Relaxed structures: BaRh2GaAs

In BaRh2GaAs, a fraction x of the As atoms was replaced by P. Every composition used one cell of 10 atoms with 2 of these sites, and the atoms and the lattice relaxed.

BaRh2GaAs (I4mm), relaxed in r2SCAN-L (VASP):
{"group": "I4mm", "cell": {"a": 4.228, "c": 12.01}, "sites": [["As", "2a", 0, 0, 0.6394], ["Ba", "2a", 0, 0, 0.0009], ["Ga", "2a", 0, 0, 0.3487], ["Rh", "4b", 0, 0.5, 0.2418]]}

BaRh2GaAs (I4mm), relaxed in r2SCAN+D3(BJ)-ATM+SOC (our DFT code):
{"group": "I4mm", "cell": {"a": 4.193, "c": 11.945}, "sites": [["As", "2a", 0, 0, 0.6404], ["Ba", "2a", 0, 0, 0.0005], ["Ga", "2a", 0, 0, 0.3482], ["Rh", "4b", 0, 0.5, 0.2417]]}

BaRh2GaAs (I4mm), relaxed in HISS+SOC (our DFT code):
{"group": "I4mm", "cell": {"a": 4.188, "c": 11.97}, "sites": [["As", "2a", 0, 0, 0.6436], ["Ba", "2a", 0, 0, 0.0015], ["Ga", "2a", 0, 0, 0.3455], ["Rh", "4b", 0, 0.5, 0.241]]}

Ba2Rh4Ga2AsP (Amm2), relaxed in PBEsol (our DFT code):
{"group": "Amm2", "cell": {"a": 5.839, "b": 5.839, "c": 11.815}, "sites": [["As", "2a", 0, 0, 0.3637], ["Ba", "2a", 0, 0, 0.9981], ["Ba", "2b", 0.5, 0, 0.498], ["Ga", "2a", 0, 0, 0.6488], ["Ga", "2b", 0.5, 0, 0.1477], ["P", "2b", 0.5, 0, 0.8518], ["Rh", "8f", 0.2536, 0.2467, 0.7617]]}

Ba2Rh4Ga2AsP (Amm2), relaxed in r2SCAN-L (VASP):
{"group": "Amm2", "cell": {"a": 5.904, "b": 5.903, "c": 12.138}, "sites": [["As", "2a", 0, 0, 0.6384], ["Ba", "2a", 0, 0, 0.0024], ["Ba", "2b", 0.5, 0, 0.5027], ["Ga", "2a", 0, 0, 0.3484], ["Ga", "2b", 0.5, 0, 0.8491], ["P", "2b", 0.5, 0, 0.1493], ["Rh", "8f", 0.2539, 0.2463, 0.2387]]}

Ba2Rh4Ga2AsP (Amm2), relaxed in r2SCAN+D3(BJ)-ATM+SOC (our DFT code):
{"group": "Amm2", "cell": {"a": 5.856, "b": 5.855, "c": 12.08}, "sites": [["As", "2a", 0, 0, 0.3609], ["Ba", "2a", 0, 0, 0.9981], ["Ba", "2b", 0.5, 0, 0.4978], ["Ga", "2a", 0, 0, 0.6523], ["Ga", "2b", 0.5, 0, 0.1513], ["P", "2b", 0.5, 0, 0.8494], ["Rh", "8f", 0.2537, 0.2465, 0.7612]]}

Ba2Rh4Ga2AsP (Amm2), relaxed in HSE06 (our DFT code):
{"group": "Amm2", "cell": {"a": 5.858, "b": 5.858, "c": 12.145}, "sites": [["As", "2a", 0, 0, 0.6412], ["Ba", "2a", 0, 0, 0.0034], ["Ba", "2b", 0.5, 0, 0.5037], ["Ga", "2a", 0, 0, 0.3463], ["Ga", "2b", 0.5, 0, 0.8471], ["P", "2b", 0.5, 0, 0.1522], ["Rh", "8f", 0.2539, 0.2463, 0.2378]]}

Ba2Rh4Ga2AsP (Amm2), relaxed in HISS+SOC (our DFT code):
{"group": "Amm2", "cell": {"a": 5.848, "b": 5.849, "c": 12.117}, "sites": [["As", "2a", 0, 0, 0.6425], ["Ba", "2a", 0, 0, 0.0032], ["Ba", "2b", 0.5, 0, 0.5035], ["Ga", "2a", 0, 0, 0.345], ["Ga", "2b", 0.5, 0, 0.8459], ["P", "2b", 0.5, 0, 0.1537], ["Rh", "8f", 0.2539, 0.2463, 0.2379]]}

BaRh2GaP (Fmm2), relaxed in r2SCAN (our DFT code):
{"group": "Fmm2", "cell": {"a": 5.785, "b": 5.786, "c": 12.391}, "sites": [["Ba", "4a", 0, 0, 0.0046], ["Ga", "4a", 0, 0, 0.3468], ["P", "4a", 0, 0, 0.6498], ["Rh", "8b", 0.25, 0.25, 0.2357]]}

BaRh2GaP (Fmm2), relaxed in PBEsol (our DFT code):
{"group": "Fmm2", "cell": {"a": 5.756, "b": 5.757, "c": 11.974}, "sites": [["Ba", "4a", 0, 0, 0.0039], ["Ga", "4a", 0, 0, 0.3516], ["P", "4a", 0, 0, 0.6461], ["Rh", "8b", 0.25, 0.25, 0.2355]]}

BaRh2GaP (Fmm2), relaxed in r2SCAN+D3(BJ)-ATM+SOC (our DFT code):
{"group": "Fmm2", "cell": {"a": 5.773, "b": 5.774, "c": 12.241}, "sites": [["Ba", "4a", 0, 0, 0.0039], ["Ga", "4a", 0, 0, 0.3483], ["P", "4a", 0, 0, 0.6487], ["Rh", "8b", 0.25, 0.25, 0.2359]]}
